Relaxed structures: Ni2MnGa

A uniaxial stress strained Ni2MnGa along [111]. Positive strain is tensile. The atoms and the rest of the lattice relaxed, so that the only stress is the imposed one.

Ni2MnGa (Fm-3m), -1.5% uniaxial strain along [111], spin-polarized, relaxed in PBEsol (VASP):
{"group": "R-3m", "cell": {"a": 4.054, "c": 9.749}, "sites": [["Ga", "3a", 0, 0, 0], ["Mn", "3b", 0, 0, 0.5], ["Ni", "6c", 0, 0, 0.2498]]}

Ni2MnGa (Fm-3m), -0.75% uniaxial strain along [111], spin-polarized, relaxed in PBEsol (VASP):
{"group": "R-3m", "cell": {"a": 4.047, "c": 9.823}, "sites": [["Ga", "3a", 0, 0, 0], ["Mn", "3b", 0, 0, 0.5], ["Ni", "6c", 0, 0, 0.2499]]}

Ni2MnGa (Fm-3m), +0.75% uniaxial strain along [111], spin-polarized, relaxed in PBEsol (VASP):
{"group": "R-3m", "cell": {"a": 4.034, "c": 9.971}, "sites": [["Ga", "3a", 0, 0, 0], ["Mn", "3b", 0, 0, 0.5], ["Ni", "6c", 0, 0, 0.2502]]}

Ni2MnGa (Fm-3m), +1.5% uniaxial strain along [111], spin-polarized, relaxed in PBEsol (VASP):
{"group": "R-3m", "cell": {"a": 4.027, "c": 10.046}, "sites": [["Ga", "3a", 0, 0, 0], ["Mn", "3b", 0, 0, 0.5], ["Ni", "6c", 0, 0, 0.2503]]}

Ni2MnGa (Fm-3m), +1.5% uniaxial strain along [111], other dimensions held, spin-polarized, relaxed in PBEsol (VASP):
{"group": "R-3m", "cell": {"a": 4.04, "c": 10.046}, "sites": [["Ga", "3a", 0, 0, 0], ["Mn", "3b", 0, 0, 0.5], ["Ni", "6c", 0, 0, 0.2503]]}
